Computed properties of KTlAu4Nb2S8 (Pm)

This crystal was derived from KCu2NbS4 (Ama2) by replacing 50% of the K by Tl in an ordered pattern, then replacing Cu by Au.

Structure relaxed by PBEsol in a DFT program. Relaxed separately: the hybrid HSE06 and the machine-learned potential PET-MAD-S 1.6.

Computing times, on virtual CPUs of a shared AMD EPYC server
Method | k-points | One run
PBEsol | 4×5×5 | 3.5 min on 1 CPU
r2SCAN | 4×5×5 | 95 s on 2 CPUs
PBE0 | 2×3×3 | 3.1 min on 2 CPUs
HSE06 | 2×3×3 | 2.3 min on 2 CPUs
PET-MAD-S 1.6 | n/a | under 1 s on 1 CPU
One run is the wall time to compute the 16-atom cell from scratch, at fixed geometry with those k-points, plus any analysis of its bands, orbitals and charges, which differs between methods. Semilocal runs correct the energies, forces and stresses of PBE0 and HSE06 for a coarse k-mesh, and a single run's time leaves them out.

A machine-learned potential finds that this structure, once disturbed, distorts and gains at least 17 meV per atom. Spin-orbit coupling is left out of the properties listed below, though the crystal holds Tl. The formation energy's elemental references include the S8 molecule. The HSE06 k-mesh is coarse, which can put its gap about 0.05 eV off.

Method | Band gap (eV) | Formation energy (eV/atom) | Volume per atom (Å³) | Harmonic-mean electron mass (m_e)
PBEsol | 1.24 | −0.560 | 26.03 | 0.607
HSE06 | 2.18 | −0.640 | 28.23 | n/a
PET-MAD-S 1.6 | n/a | −0.678 | 26.63 | n/a

In PBEsol the gap is indirect; the valence edge is mainly S p and Au d. PBE0 typically makes a semiconductor's gap 0.5 eV too wide. The hybrid PBE0 in a DFT program disagrees on the band gap, giving 2.87 eV.

At 0 K, PBEsol finds it unstable, with imaginary vibration at the zone centre (down to 31i cm⁻¹).

The crystal is monoclinic, Pm (No. 6), with a = 5.776 Å, b = 8.001 Å, c = 9.284 Å, β = 103.9°. Its sites are S 1a (0.859, 0, 0.549), 1b (0.201, 1/2, 0.444), 1a (0.989, 0, 0.976), 1b (0.004, 1/2, 0.020), 2c (0.560, 0.260, 0.234), 2c (0.375, 0.240, 0.761); Tl 1a (0.306, 0, 0.384); K 1b (0.807, 1/2, 0.652); Au 2c (0.251, 0.250, 0.998), 1a (0.639, 0, 0.741), 1b (0.835, 1/2, 0.252); Nb 1a (0.150, 0, 0.766), 1b (0.328, 1/2, 0.230).